Relaxed structures: NbRu

A uniaxial stress strained NbRu along [110]. Positive strain is tensile. The atoms and the rest of the lattice relaxed, so that the only stress is the imposed one.

NbRu (P4/mmm), -1% uniaxial strain along [110], relaxed in PBEsol (VASP):
{"group": "Cmmm", "cell": {"a": 4.241, "b": 4.306, "c": 3.377}, "sites": [["Nb", "2a", 0, 0, 0], ["Ru", "2c", 0, 0.5, 0.5]]}

NbRu (P4/mmm), -0.5% uniaxial strain along [110], relaxed in PBEsol (VASP):
{"group": "Cmmm", "cell": {"a": 4.263, "b": 4.295, "c": 3.371}, "sites": [["Nb", "2a", 0, 0, 0], ["Ru", "2c", 0, 0.5, 0.5]]}

NbRu (P4/mmm), +0.5% uniaxial strain along [110], relaxed in PBEsol (VASP):
{"group": "Cmmm", "cell": {"a": 4.274, "b": 4.306, "c": 3.361}, "sites": [["Nb", "2a", 0, 0, 0], ["Ru", "2c", 0, 0.5, 0.5]]}

NbRu (P4/mmm), +1% uniaxial strain along [110], relaxed in PBEsol (VASP):
{"group": "Cmmm", "cell": {"a": 4.264, "b": 4.327, "c": 3.356}, "sites": [["Nb", "2a", 0, 0, 0], ["Ru", "2c", 0, 0.5, 0.5]]}

NbRu (P4/mmm), +1% uniaxial strain along [110], other dimensions held, relaxed in PBEsol (VASP):
{"group": "Cmmm", "cell": {"a": 4.284, "b": 4.327, "c": 3.367}, "sites": [["Nb", "2a", 0, 0, 0], ["Ru", "2c", 0, 0.5, 0.5]]}
